In3Se2SF3 (R32)

In3Se2SF3 was derived from YSeF (P-6m2) by replacing 33.3% of the Se by S in an ordered pattern, then replacing Y by In.

Structure relaxed by r2SCAN in our DFT code. Also run on that structure: the hybrid HSE06 (our DFT code) and the hybrid DSH+SOC (our DFT code). Relaxed separately: PBEsol (our DFT code).

Computing times, on virtual CPUs of a shared Intel Xeon server
Method | k-points | One run
r2SCAN (our DFT code) | 5×5×5 | 3.2 min on 1 CPU
PBEsol (our DFT code) | 5×5×5 | 1.7 min on 1 CPU
r2SCAN+SOC (our DFT code) | 5×5×5 | 1.9 min on 2 CPUs
HSE06 (our DFT code) | 3×3×3 | 3 min on 1 CPU
DSH+SOC (our DFT code) | 3×3×3 | 11 min on 2 CPUs
One run is the wall time to compute the 9-atom cell from scratch, at fixed geometry with those k-points, plus any analysis of its bands, orbitals and charges, which differs between methods. One run of DSH+SOC (our DFT code) leaves out the run for its permittivity.

A machine-learned potential finds that this structure, once disturbed, distorts and gains at least 95 meV per atom. The formation energy's elemental references include the S8 molecule. DSH is the doubly screened hybrid on PBE, with full exact exchange at short range, a share 1/ε∞ at long range, and a range that follows from the valence electrons' density. By the cell's electronic permittivity in r2SCAN, 1/ε∞ is 15.5%.

Property | Method and value
Band gap (eV) | r2SCAN gives 1.27, HSE06 gives 1.66, PBEsol gives 0.82, DSH+SOC gives 1.95
Formation energy (eV/atom) | r2SCAN gives −1.462, PBEsol gives −1.242
Volume per atom (Å³) | r2SCAN gives 18.46, PBEsol gives 18.07
Harmonic-mean electron mass (m_e) | r2SCAN gives 0.183, PBEsol gives 0.162
Harmonic-mean hole mass (m_e) | PBEsol gives 1.00
Long-wavelength refractive index | r2SCAN gives 2.54
Highest TO phonon at Γ (cm⁻¹) | r2SCAN gives 377, PBEsol gives 341

In r2SCAN the gap is indirect; the valence edge is mainly S p and Se p; the conduction edge is mainly In s and Se p. Local-orbital PBEsol in the program CP2K disagrees on the harmonic-mean hole mass, giving 1.77 m_e.

At 0 K, r2SCAN finds it unstable, with imaginary vibration at the zone centre (down to 137i cm⁻¹).

The crystal is trigonal, R32 (No. 155, hexagonal axes), with a = 6.671 Å, c = 12.935 Å. Its sites are F 9e (0, 0.2338, 1/2); S 3a (0, 0, 0); Se 6c (0, 0, 0.2870); In 9e (0, 0.6242, 1/2). In has 2 F at 2.19, 2 S at 3.01 and 2 Se at 2.61 Å.